CaTiIrAl (F-43m)

CaTiIrAl was built from MgTiIrAl (F-43m) by replacing Mg by Ca.

How was it computed?
The geometry is from HSE06 (VASP, 450 eV cutoff) under symmetry constraints. Single-point runs followed with mBJ+SOC (VASP) and RPA@r2SCAN (VASP). Values from r2SCAN (VASP) follow a separate relaxation.

Computing times, on virtual CPUs of a shared AMD EPYC server
Method | k-points | One run
HSE06 (VASP) | 4×4×4 | not given
r2SCAN (VASP) | 8×8×8 | not given
mBJ+SOC (VASP) | 8×8×8 | not given
B1WC (VASP) | 4×4×4 | not given
RPA@r2SCAN (VASP) | n/a | not given
PBEsol+DMFT (w2dynamics) | 16×16×16 | 5 min on 8 CPUs
One run is the wall time to compute the 4-atom cell from scratch, at fixed geometry with those k-points, plus any analysis of its bands, orbitals and charges, which differs between methods. Semilocal runs correct the energies, forces and stresses of HSE06 (VASP) and B1WC (VASP) for a coarse k-mesh, and a single run's time leaves them out. The RPA's time for a cell covers about twenty starts of its program, on the primitive cell and several k-meshes, which count as one run. DMFT's k-points and times are for primitive cells, which can have fewer atoms, and one run covers its bands and all the iterations of its loop.

The RPA's numerical error is about 5 meV per atom in a crystal with a clear gap and 15 in one without, or at times three times that, so it doesn't resolve smaller differences. The HSE06 k-mesh is coarse, which can put its gap about 0.05 eV off.

Where are the atoms?
data_CaTiIrAl
_symmetry_space_group_name_H-M 'F-43m'
_symmetry_Int_Tables_number 216
_cell_length_a 6.435
_cell_length_b 6.435
_cell_length_c 6.435
_cell_angle_alpha 90
_cell_angle_beta 90
_cell_angle_gamma 90
loop_
_atom_site_label
_atom_site_fract_x
_atom_site_fract_y
_atom_site_fract_z
Ca1 0 0 0
Al1 0.25 0.25 0.75
Ti1 0.25 0.25 0.25
Ir1 0 0 0.5

What does the calculation predict?
Property | Method and value
Band gap (eV) | HSE06 gives 1.32, r2SCAN gives 0.88, mBJ+SOC gives 0.72
Formation energy (eV/atom) | HSE06 gives −0.497, r2SCAN gives −0.493, RPA@r2SCAN gives −0.385
Volume per atom (Å³) | HSE06 gives 16.65, r2SCAN gives 16.81
Bulk modulus (GPa) | HSE06 gives 135, r2SCAN gives 131
Harmonic-mean electron mass (m_e) | HSE06 gives 1.021
Shear modulus (GPa) | HSE06 gives 52, r2SCAN gives 50
Debye temperature from elasticity (K) | HSE06 gives 342, r2SCAN gives 335

In HSE06 the gap is indirect; the valence edge is mainly Ti d. Dynamical mean-field theory (PBEsol+DMFT in w2dynamics; U = 3.7 eV and J = 0.57 eV on Ti d) describes the paramagnet at 600 K. Such results depend on U and J, and a gap is typically 0.6 eV off. The paramagnet is an insulator, whose states are 46% Ti d just below the gap and 68% just above. It has a gap of about 0.7 eV and no large unscreened d moment.

What is known of its stability?
At 0 K, PBEsol in the program GPAW finds no imaginary vibration at the zone centre.